Relaxed structures: In5AlP6

One point defect at a time was put into In5AlP6: P vacancy (site 2 of 3); In-on-P antisite (site 3 of 3). The perfect cell has 24 atoms. Its lattice was held, and the atoms relaxed.

A neutral P vacancy (site 2 of 3) in In5AlP6 (P-4m2), 24-atom cell, spin-polarized, relaxed in PBEsol (VASP):
23
Lattice="-4.1095 4.1095 0 -4.1095 -4.1095 0 4.1095 0 17.3995" pbc="T T T"
In -2.055 -2.009 0.111
In -2.055 2.009 0.111
P -4.11 -2.055 1.638
P -4.11 2.055 1.638
In -4.263 0 3.168
In 0.154 0 3.168
P -2.055 0 4.467
In -2.055 -2.22 5.752
In -2.055 2.22 5.752
P -4.11 -2.055 7.3
P -4.11 2.055 7.3
Al -4.068 0 8.586
Al -0.042 0 8.586
P 2.055 0 9.843
P -2.055 0 9.913
In -2.055 -2.077 11.417
In -2.055 2.077 11.417
P 0 -2.055 12.938
P 0 2.055 12.938
In -4.084 0 14.46
In -0.025 0 14.46
P 2.055 0 15.949
P -2.055 0 16.02

A neutral In-on-P antisite (site 3 of 3) in In5AlP6 (P-4m2), 24-atom cell, spin-polarized, relaxed in PBEsol (VASP):
24
Lattice="-4.1095 4.1095 0 -4.1095 -4.1095 0 4.1095 0 17.3995" pbc="T T T"
P -4.11 -2.055 1.357
P -4.11 2.055 1.464
In -4.11 -0.045 2.863
In 0 0.045 2.863
P -6.164 0 4.333
P -2.055 0 4.333
In -1.989 -2.055 5.794
In -2.12 2.055 5.794
P -4.11 2.055 7.393
In -4.11 -2.055 7.534
Al 0 -0.192 8.854
Al -4.11 0.192 8.854
P -2.055 0 10.069
P 2.055 0 10.069
In -2.129 -2.055 11.564
In -1.981 2.055 11.564
P 0 -2.055 12.933
P 0 2.055 13.089
In -4.11 0.05 14.464
In 0 -0.05 14.464
P -2.055 0 15.91
P 2.055 0 15.91
In -2.019 2.055 17.362
In 2.019 2.055 17.362
